Relaxed structures: MoFePtNi

The outermost plane of Fe on both faces of a (100) film of MoFePtNi was replaced by Cr, Mn or Ru. The film has 16 atoms in its cell. They relaxed, at the in-plane lattice that an earlier step gave it.

A (100) film of MoFePtNi, about 7 Å thick, spin-polarized, relaxed in PBEsol:
16
Lattice="7.8193 0 0 0 3.6177 0 0 0 18.4265" pbc="T T F"
Pt 1.964 0 6.507
Fe 7.781 1.809 6.512
Ni 5.808 0 6.621
Mo 3.94 1.809 6.608
Mo 0.004 0 8.211
Fe 3.9 0 8.167
Ni 2.018 1.809 8.272
Pt 5.861 1.809 8.367
Pt 1.952 0 10.059
Ni 5.928 0 10.154
Mo 3.913 1.809 10.215
Fe 7.81 1.809 10.26
Mo 0.03 0 11.819
Ni 1.899 1.809 11.806
Fe 3.871 0 11.914
Pt 5.874 1.809 11.92

A (100) film of MoFePtNi, about 7 Å thick, with Cr for the outermost Fe, spin-polarized, relaxed in PBEsol:
16
Lattice="7.8193 0 0 0 3.6177 0 0 0 18.4135" pbc="T T F"
Cr 7.767 1.809 6.346
Pt 1.999 0 6.497
Ni 5.75 0 6.613
Mo 3.948 1.809 6.587
Mo 0.009 0 8.212
Fe 3.905 0 8.245
Ni 2.037 1.809 8.271
Pt 5.862 1.809 8.354
Pt 1.953 0 10.059
Ni 5.946 0 10.142
Mo 3.919 1.809 10.201
Fe 7.815 1.809 10.169
Mo 0.039 0 11.827
Ni 1.84 1.809 11.8
Pt 5.908 1.809 11.917
Cr 3.857 0 12.067

A (100) film of MoFePtNi, about 7 Å thick, with Mn for the outermost Fe, spin-polarized, relaxed in PBEsol:
16
Lattice="7.8193 0 0 0 3.6177 0 0 0 18.4135" pbc="T T F"
Mn 7.765 1.809 6.319
Pt 1.974 0 6.516
Ni 5.779 0 6.61
Mo 3.936 1.809 6.617
Mo 0.013 0 8.247
Fe 3.909 0 8.217
Ni 2.021 1.809 8.287
Pt 5.88 1.809 8.343
Pt 1.97 0 10.07
Ni 5.93 0 10.127
Mo 3.923 1.809 10.166
Fe 7.818 1.809 10.197
Mo 0.027 0 11.797
Ni 1.869 1.809 11.804
Pt 5.884 1.809 11.897
Mn 3.855 0 12.095

A (100) film of MoFePtNi, about 7 Å thick, with Ru for the outermost Fe, spin-polarized, relaxed in PBEsol:
16
Lattice="7.8193 0 0 0 3.6177 0 0 0 18.4135" pbc="T T F"
Pt 2.039 0 6.433
Mo 3.977 1.809 6.527
Ru 7.752 1.809 6.472
Ni 5.756 0 6.608
Mo 0 0 8.092
Fe 3.891 0 8.168
Ni 2.048 1.809 8.22
Pt 5.813 1.809 8.41
Pt 1.903 0 10.003
Ni 5.957 0 10.194
Fe 7.801 1.809 10.246
Mo 3.91 1.809 10.322
Ni 1.846 1.809 11.806
Mo 0.068 0 11.887
Ru 3.843 0 11.941
Pt 5.949 1.809 11.98
